Relaxed structures: CoPd2Ni4

In CoPd2Ni4, every Ni atom was replaced by Mn, Cu or Pt. Each began in the structure of CoPd2Ni4, and the atoms and the lattice relaxed within its symmetry.

CoPd2Cu4 (R3m), held on the lattice of CoPd2Ni4, spin-polarized, relaxed in PBEsol (VASP):
{"group": "R3m", "cell": {"a": 2.574, "c": 43.118}, "sites": [["Co", "3a", 0, 0, 0.1457], ["Cu", "3a", 0, 0, 0.2825], ["Cu", "3a", 0, 0, 0.5703], ["Cu", "3a", 0, 0, 0.7145], ["Cu", "3a", 0, 0, 0.8578], ["Pd", "3a", 0, 0, 0.4307], ["Pd", "3a", 0, 0, 0.9985]]}
